Relaxed structures: Hf2TiSe3Te3

A uniaxial stress strained Hf2TiSe3Te3 along [11-20]. Positive strain is tensile. The atoms and the rest of the lattice relaxed, so that the only stress is the imposed one.

Hf2TiSe3Te3 (P3m1), relaxed in HSE06+D3(BJ):
{"group": "P3m1", "cell": {"a": 3.72, "c": 18.634}, "sites": [["Hf", "1a", 0, 0, 0.3347], ["Hf", "1a", 0, 0, 0.9937], ["Se", "1b", "1/3", "2/3", 0.4188], ["Se", "1c", "2/3", "1/3", 0.2507], ["Se", "1c", "2/3", "1/3", 0.9116], ["Te", "1b", "1/3", "2/3", 0.0939], ["Te", "1b", "1/3", "2/3", 0.756], ["Te", "1c", "2/3", "1/3", 0.5751], ["Ti", "1a", 0, 0, 0.6655]]}

Hf2TiSe3Te3 (P3m1), +1.5% uniaxial strain along [11-20], relaxed in r2SCAN+D3(BJ):
{"group": "Cm", "cell": {"a": 6.542, "b": 3.845, "c": 19.407, "beta": 90.32}, "sites": [["Hf", "2a", 0, 0, 0.6653], ["Hf", "2a", 0.0002, 0, 0.0064], ["Se", "2a", 0.1664, 0.5, 0.083], ["Se", "2a", 0.1667, 0.5, 0.7444], ["Se", "2a", 0.3332, 0, 0.5864], ["Te", "2a", 0.1667, 0.5, 0.4213], ["Te", "2a", 0.3333, 0, 0.2477], ["Te", "2a", 0.3334, 0, 0.911], ["Ti", "2a", 0.0001, 0, 0.3345]]}

Hf2TiSe3Te3 (P3m1), +1.5% uniaxial strain along [11-20], relaxed in rVV10:
{"group": "Cm", "cell": {"a": 6.611, "b": 3.887, "c": 19.43, "beta": 90.34}, "sites": [["Hf", "2a", 0.0001, 0, 0.6656], ["Hf", "2a", 0.0003, 0, 0.0061], ["Se", "2a", 0.1664, 0.5, 0.0842], ["Se", "2a", 0.1667, 0.5, 0.7462], ["Se", "2a", 0.3333, 0, 0.585], ["Te", "2a", 0.1668, 0.5, 0.423], ["Te", "2a", 0.3332, 0, 0.9089], ["Te", "2a", 0.3332, 0, 0.2462], ["Ti", "2a", 0.0001, 0, 0.3348]]}

Hf2TiSe3Te3 (P3m1), +1.5% uniaxial strain along [11-20], relaxed in HSE06+D3(BJ):
{"group": "Cm", "cell": {"a": 6.427, "b": 3.776, "c": 18.579, "beta": 90.34}, "sites": [["Hf", "2a", 0.0001, 0, 0.6652], ["Hf", "2a", 0.0002, 0, 0.0064], ["Se", "2a", 0.1665, 0.5, 0.0881], ["Se", "2a", 0.1667, 0.5, 0.7489], ["Se", "2a", 0.3333, 0, 0.5814], ["Te", "2a", 0.1665, 0.5, 0.4247], ["Te", "2a", 0.3331, 0, 0.2442], ["Te", "2a", 0.3336, 0, 0.9065], ["Ti", "2a", 0, 0, 0.3345]]}

Hf2TiSe3Te3 (P3m1), +3% uniaxial strain along [11-20], relaxed in r2SCAN+D3(BJ):
{"group": "Cm", "cell": {"a": 6.525, "b": 3.901, "c": 19.343, "beta": 90.67}, "sites": [["Hf", "2a", 0, 0, 0.6654], ["Hf", "2a", 0.0005, 0, 0.0064], ["Se", "2a", 0.1665, 0.5, 0.0827], ["Se", "2a", 0.1668, 0.5, 0.7441], ["Se", "2a", 0.333, 0, 0.5867], ["Te", "2a", 0.1667, 0.5, 0.4211], ["Te", "2a", 0.333, 0, 0.2479], ["Te", "2a", 0.3336, 0, 0.9112], ["Ti", "2a", 0.5, 0.5, 0.3345]]}

Hf2TiSe3Te3 (P3m1), +3% uniaxial strain along [11-20], relaxed in rVV10:
{"group": "Cm", "cell": {"a": 6.591, "b": 3.944, "c": 19.358, "beta": 90.69}, "sites": [["Hf", "2a", 0.0001, 0, 0.6656], ["Hf", "2a", 0.0007, 0, 0.0061], ["Se", "2a", 0.1663, 0.5, 0.0839], ["Se", "2a", 0.1668, 0.5, 0.746], ["Se", "2a", 0.333, 0, 0.5852], ["Te", "2a", 0.167, 0.5, 0.4228], ["Te", "2a", 0.333, 0, 0.2465], ["Te", "2a", 0.3331, 0, 0.9091], ["Ti", "2a", 0.0001, 0, 0.3348]]}

Hf2TiSe3Te3 (P3m1), +3% uniaxial strain along [11-20], relaxed in HSE06+D3(BJ):
{"group": "Cm", "cell": {"a": 6.411, "b": 3.832, "c": 18.523, "beta": 90.7}, "sites": [["Hf", "2a", 0.0001, 0, 0.6652], ["Hf", "2a", 0.0005, 0, 0.0065], ["Se", "2a", 0.1664, 0.5, 0.0878], ["Se", "2a", 0.1667, 0.5, 0.7486], ["Se", "2a", 0.3331, 0, 0.5817], ["Te", "2a", 0.1666, 0.5, 0.4244], ["Te", "2a", 0.333, 0, 0.2444], ["Te", "2a", 0.3336, 0, 0.9068], ["Ti", "2a", 0, 0, 0.3345]]}

Hf2TiSe3Te3 (P3m1), +4.5% uniaxial strain along [11-20], relaxed in r2SCAN+D3(BJ):
{"group": "Cm", "cell": {"a": 6.506, "b": 3.958, "c": 19.281, "beta": 91.03}, "sites": [["Hf", "2a", 0.0009, 0, 0.0065], ["Hf", "2a", 0.4998, 0.5, 0.6653], ["Se", "2a", 0.1665, 0.5, 0.0824], ["Se", "2a", 0.1667, 0.5, 0.7438], ["Se", "2a", 0.3325, 0, 0.5869], ["Te", "2a", 0.1671, 0.5, 0.4209], ["Te", "2a", 0.3331, 0, 0.2481], ["Te", "2a", 0.3333, 0, 0.9114], ["Ti", "2a", 0.0001, 0, 0.3346]]}

Hf2TiSe3Te3 (P3m1), +4.5% uniaxial strain along [11-20], relaxed in rVV10:
{"group": "Cm", "cell": {"a": 6.573, "b": 4.002, "c": 19.275, "beta": 91.07}, "sites": [["Hf", "2a", 0.0011, 0, 0.0062], ["Hf", "2a", 0.4999, 0.5, 0.6656], ["Se", "2a", 0.1663, 0.5, 0.0837], ["Se", "2a", 0.1669, 0.5, 0.7458], ["Se", "2a", 0.3324, 0, 0.5854], ["Te", "2a", 0.1676, 0.5, 0.4227], ["Te", "2a", 0.3328, 0, 0.2466], ["Te", "2a", 0.3329, 0, 0.9093], ["Ti", "2a", 0.0002, 0, 0.3348]]}

Hf2TiSe3Te3 (P3m1), +4.5% uniaxial strain along [11-20], relaxed in HSE06+D3(BJ):
{"group": "Cm", "cell": {"a": 6.392, "b": 3.888, "c": 18.468, "beta": 91.08}, "sites": [["Hf", "2a", 0.0001, 0, 0.6652], ["Hf", "2a", 0.0007, 0, 0.0065], ["Se", "2a", 0.1663, 0.5, 0.0876], ["Se", "2a", 0.1669, 0.5, 0.7483], ["Se", "2a", 0.3329, 0, 0.582], ["Te", "2a", 0.1668, 0.5, 0.4242], ["Te", "2a", 0.3329, 0, 0.2447], ["Te", "2a", 0.3333, 0, 0.907], ["Ti", "2a", 0.5, 0.5, 0.3345]]}

Hf2TiSe3Te3 (P3m1), +4.5% uniaxial strain along [11-20], other dimensions held, relaxed in r2SCAN+D3(BJ):
{"group": "Cm", "cell": {"a": 6.561, "b": 3.958, "c": 19.467, "beta": 90.0}, "sites": [["Hf", "2a", 0.0005, 0, 0.9934], ["Hf", "2a", 0.4999, 0.5, 0.3347], ["Se", "2a", 0.1631, 0.5, 0.9185], ["Se", "2a", 0.1636, 0.5, 0.2572], ["Se", "2a", 0.336, 0, 0.4121], ["Te", "2a", 0.1635, 0.5, 0.5802], ["Te", "2a", 0.3366, 0, 0.7509], ["Te", "2a", 0.337, 0, 0.0874], ["Ti", "2a", 0.4997, 0.5, 0.6655]]}

Hf2TiSe3Te3 (P3m1), +4.5% uniaxial strain along [11-20], other dimensions held, relaxed in rVV10:
{"group": "Cm", "cell": {"a": 6.632, "b": 4.002, "c": 19.497, "beta": 90.0}, "sites": [["Hf", "2a", 0.0001, 0, 0.3344], ["Hf", "2a", 0.0009, 0, 0.9938], ["Se", "2a", 0.1631, 0.5, 0.9174], ["Se", "2a", 0.1639, 0.5, 0.2554], ["Se", "2a", 0.3361, 0, 0.4134], ["Te", "2a", 0.1633, 0.5, 0.5785], ["Te", "2a", 0.336, 0, 0.7523], ["Te", "2a", 0.3369, 0, 0.0894], ["Ti", "2a", 0.4996, 0.5, 0.6653]]}

Hf2TiSe3Te3 (P3m1), +4.5% uniaxial strain along [11-20], other dimensions held, relaxed in HSE06+D3(BJ):
{"group": "Cm", "cell": {"a": 6.444, "b": 3.888, "c": 18.635, "beta": 90.0}, "sites": [["Hf", "2a", 0.0008, 0, 0.9934], ["Hf", "2a", 0.5, 0.5, 0.3348], ["Se", "2a", 0.163, 0.5, 0.9134], ["Se", "2a", 0.1633, 0.5, 0.2526], ["Se", "2a", 0.3362, 0, 0.417], ["Te", "2a", 0.1632, 0.5, 0.5768], ["Te", "2a", 0.3365, 0, 0.7545], ["Te", "2a", 0.3371, 0, 0.0919], ["Ti", "2a", 0.4999, 0.5, 0.6656]]}
